Relaxed structures: NiAl

Films of NiAl with (11-20) faces were cut to different thicknesses. Each has the bulk's composition, and bare surfaces. Indices refer to the conventional cell of the ordered crystal (R-3m). On the cubic axes of the simpler crystal in which Al and Ni aren't told apart, (11-20) is of the type {110}. The in-plane lattice was held at the bulk's, and all atoms relaxed.

The (11-20) surface of NiAl (R-3m), 4.1 Å film, relaxed in PBEsol (GPAW):
6
Lattice="4.1712 0.002 0 -1.7529 4.3401 0 0 0 15.7008" pbc="T T F"
Al 2.086 0.001 6.436
Ni -0.876 2.17 6.66
Ni 0 0 7.85
Al 1.209 2.171 7.85
Ni -0.876 2.17 9.041
Al 2.086 0.001 9.264
